Crystal record: GeZrN2 (P-6m2)

GeZrN2 was modelled from HfZrN2 (P3m1; itself made from ZrN by substitution) by replacing Hf by Ge.

How was it computed?
Structure relaxed by PBEsol in the program GPAW. Relaxed separately: the machine-learned potential PET-OMat-S, r2SCAN (VASP) and PBE (VASP).

Computing times, on virtual CPUs of a shared server
Method | k-points | One run
PBEsol (GPAW) | 16×16×8 | 6.7 min on 8 CPUs
PBE (VASP) | 16×16×8 | not given
r2SCAN (VASP) | 16×16×8 | not given
PET-OMat-S | n/a | under 1 s on 1 CPU
One run is the wall time to compute the 4-atom cell from scratch, at fixed geometry with those k-points, plus any analysis of its bands, orbitals and charges, which differs between methods.

A machine-learned potential finds that this structure, once disturbed, distorts and gains at least 259 meV per atom. The Fermi velocity is from interpolated bands, which at times puts it 10 to 20% too low.

What does the calculation predict?
Property | PBEsol | PET-OMat-S | r2SCAN | PBE
Formation energy (eV/atom) | −0.477 | −0.402 | −0.409 | −0.339
Volume per atom (Å³) | 12.32 | 12.89 | 12.78 | 12.94
Highest phonon at Γ (cm⁻¹) | n/a | 519 | n/a | n/a
Mean Fermi velocity (10⁵ m/s) | 2.6 | n/a | 2.7 | 2.5

It has no band gap in PBEsol.

What is known of its stability?
At 0 K, local-orbital PW91 in the program SIESTA finds it unstable, with imaginary vibration at the zone centre (down to 263i cm⁻¹).

Where are the atoms?
The crystal is hexagonal (P-6m2). Its primitive cell in JSON:
{"lattice_angstrom": [[2.7178, 1.5691, 0.0], [-2.7178, 1.5691, 0.0], [0.0, 0.0, 5.7793]], "species": ["N", "N", "Zr", "Ge"], "fractional": [[0.3333, 0.6667, 0.0256], [0.3333, 0.6667, 0.4744], [0.6667, 0.3333, 0.25], [0.0, 0.0, 0.75]]}